Relaxed structures: Cr2AuSe4

In Cr2AuSe4, every Cr atom was replaced by Mo or W. Each began in the structure of Cr2AuSe4, and the atoms and the lattice relaxed within its symmetry.

Cr2AuSe4 (Fd-3m), spin-polarized, relaxed in r2SCAN (our DFT code):
{"group": "Fd-3m", "origin": 2, "cell": {"a": 10.631}, "sites": [["Au", "8a", 0.125, 0.125, 0.125], ["Cr", "16d", 0, 0, 0.5], ["Se", "32e", 0.0127, 0.0127, 0.7373]]}

Cr2AuSe4 (Fd-3m), spin-polarized, relaxed in LDA (VASP):
{"group": "Fd-3m", "origin": 2, "cell": {"a": 10.37}, "sites": [["Au", "8a", 0.125, 0.125, 0.125], ["Cr", "16d", 0, 0, 0.5], ["Se", "32e", 0.0132, 0.0132, 0.7368]]}

Cr2AuSe4 (Fd-3m), spin-polarized, relaxed in N12 (VASP):
{"group": "Fd-3m", "origin": 2, "cell": {"a": 10.454}, "sites": [["Au", "8a", 0.125, 0.125, 0.125], ["Cr", "16d", 0, 0, 0.5], ["Se", "32e", 0.0142, 0.0142, 0.7358]]}

Cr2AuSe4 (Fd-3m), spin-polarized, relaxed in r2SCAN+rVV10 (our DFT code):
{"group": "Fd-3m", "origin": 2, "cell": {"a": 10.58}, "sites": [["Au", "8a", 0.125, 0.125, 0.125], ["Cr", "16d", 0, 0, 0.5], ["Se", "32e", 0.0125, 0.0125, 0.7375]]}

Cr2AuSe4 (Fd-3m), spin-polarized, relaxed in HSE06 (our DFT code):
{"group": "Fd-3m", "origin": 2, "cell": {"a": 10.645}, "sites": [["Au", "8a", 0.125, 0.125, 0.125], ["Cr", "16d", 0, 0, 0.5], ["Se", "32e", 0.0131, 0.0131, 0.7369]]}

Mo2AuSe4 (Fd-3m), spin-polarized, not the ground state, unstable to distortion according to a learned potential, relaxed in PBEsol (our DFT code):
{"group": "Fd-3m", "origin": 2, "cell": {"a": 10.661}, "sites": [["Au", "8a", 0.125, 0.125, 0.125], ["Mo", "16d", 0, 0, 0.5], ["Se", "32e", 0.0101, 0.0101, 0.7399]]}

Mo2AuSe4 (Fd-3m), spin-polarized, not the ground state, unstable to distortion according to a learned potential, relaxed in LDA (VASP) (doubtful):
{"group": "Fd-3m", "origin": 2, "cell": {"a": 10.529}, "sites": [["Au", "8a", 0.125, 0.125, 0.125], ["Mo", "16d", 0, 0, 0.5], ["Se", "32e", 0.0091, 0.0091, 0.7409]]}

Mo2AuSe4 (Fd-3m), spin-polarized, not the ground state, unstable to distortion according to a learned potential, relaxed in N12 (VASP) (doubtful):
{"group": "Fd-3m", "origin": 2, "cell": {"a": 10.612}, "sites": [["Au", "8a", 0.125, 0.125, 0.125], ["Mo", "16d", 0, 0, 0.5], ["Se", "32e", 0.0106, 0.0106, 0.7394]]}

Mo2AuSe4 (Fd-3m), spin-polarized, not the ground state, unstable to distortion according to a learned potential, relaxed in r2SCAN+rVV10 (our DFT code):
{"group": "Fd-3m", "origin": 2, "cell": {"a": 10.85}, "sites": [["Au", "8a", 0.125, 0.125, 0.125], ["Mo", "16d", 0, 0, 0.5], ["Se", "32e", 0.0101, 0.0101, 0.7399]]}

Mo2AuSe4 (Fd-3m), spin-polarized, not the ground state, unstable to distortion according to a learned potential, relaxed in HSE06 (our DFT code):
{"group": "Fd-3m", "origin": 2, "cell": {"a": 10.888}, "sites": [["Au", "8a", 0.125, 0.125, 0.125], ["Mo", "16d", 0, 0, 0.5], ["Se", "32e", 0.0108, 0.0108, 0.7392]]}

W2AuSe4 (Fd-3m), unstable to distortion according to a learned potential, relaxed in PBEsol (our DFT code):
{"group": "Fd-3m", "origin": 2, "cell": {"a": 10.592}, "sites": [["Au", "8a", 0.125, 0.125, 0.125], ["Se", "32e", 0.0091, 0.0091, 0.7409], ["W", "16d", 0, 0, 0.5]]}

W2AuSe4 (Fd-3m), unstable to distortion according to a learned potential, relaxed in LDA (VASP):
{"group": "Fd-3m", "origin": 2, "cell": {"a": 10.536}, "sites": [["Au", "8a", 0.125, 0.125, 0.125], ["Se", "32e", 0.0088, 0.0088, 0.7412], ["W", "16d", 0, 0, 0.5]]}

W2AuSe4 (Fd-3m), unstable to distortion according to a learned potential, relaxed in N12 (VASP):
{"group": "Fd-3m", "origin": 2, "cell": {"a": 10.581}, "sites": [["Au", "8a", 0.125, 0.125, 0.125], ["Se", "32e", 0.0097, 0.0097, 0.7403], ["W", "16d", 0, 0, 0.5]]}

W2AuSe4 (Fd-3m), unstable to distortion according to a learned potential, relaxed in r2SCAN+rVV10 (our DFT code) (doubtful: the cells may be in different spin or electronic states, so their differences needn't come from the stated change):
{"group": "Fd-3m", "origin": 2, "cell": {"a": 10.627}, "sites": [["Au", "8a", 0.125, 0.125, 0.125], ["Se", "32e", 0.0091, 0.0091, 0.7409], ["W", "16d", 0, 0, 0.5]]}

W2AuSe4 (Fd-3m), unstable to distortion according to a learned potential, relaxed in HSE06 (our DFT code) (doubtful: the cells may be in different spin or electronic states, so their differences needn't come from the stated change):
{"group": "Fd-3m", "origin": 2, "cell": {"a": 10.638}, "sites": [["Au", "8a", 0.125, 0.125, 0.125], ["Se", "32e", 0.0095, 0.0095, 0.7405], ["W", "16d", 0, 0, 0.5]]}

Mo2AuSe4 (Fd-3m), held on the lattice of Cr2AuSe4, spin-polarized, relaxed in r2SCAN (our DFT code):
{"group": "Fd-3m", "origin": 2, "cell": {"a": 10.631}, "sites": [["Au", "8a", 0.125, 0.125, 0.125], ["Mo", "16d", 0, 0, 0.5], ["Se", "32e", 0.0093, 0.0093, 0.7407]]}

Mo2AuSe4 (Fd-3m), held on the lattice of Cr2AuSe4, spin-polarized, relaxed in PBEsol (our DFT code):
{"group": "Fd-3m", "origin": 2, "cell": {"a": 10.476}, "sites": [["Au", "8a", 0.125, 0.125, 0.125], ["Mo", "16d", 0, 0, 0.5], ["Se", "32e", 0.0091, 0.0091, 0.7409]]}

Mo2AuSe4 (Fd-3m), held on the lattice of Cr2AuSe4, spin-polarized, relaxed in LDA (VASP) (doubtful):
{"group": "Fd-3m", "origin": 2, "cell": {"a": 10.37}, "sites": [["Au", "8a", 0.125, 0.125, 0.125], ["Mo", "16d", 0, 0, 0.5], ["Se", "32e", 0.0084, 0.0084, 0.7416]]}

Mo2AuSe4 (Fd-3m), held on the lattice of Cr2AuSe4, spin-polarized, relaxed in N12 (VASP):
{"group": "Fd-3m", "origin": 2, "cell": {"a": 10.454}, "sites": [["Au", "8a", 0.125, 0.125, 0.125], ["Mo", "16d", 0, 0, 0.5], ["Se", "32e", 0.0096, 0.0096, 0.7404]]}

Mo2AuSe4 (Fd-3m), held on the lattice of Cr2AuSe4, spin-polarized, relaxed in r2SCAN+rVV10 (our DFT code):
{"group": "Fd-3m", "origin": 2, "cell": {"a": 10.58}, "sites": [["Au", "8a", 0.125, 0.125, 0.125], ["Mo", "16d", 0, 0, 0.5], ["Se", "32e", 0.0091, 0.0091, 0.7409]]}

Mo2AuSe4 (Fd-3m), held on the lattice of Cr2AuSe4, spin-polarized, relaxed in HSE06 (our DFT code):
{"group": "Fd-3m", "origin": 2, "cell": {"a": 10.645}, "sites": [["Au", "8a", 0.125, 0.125, 0.125], ["Mo", "16d", 0, 0, 0.5], ["Se", "32e", 0.0097, 0.0097, 0.7403]]}
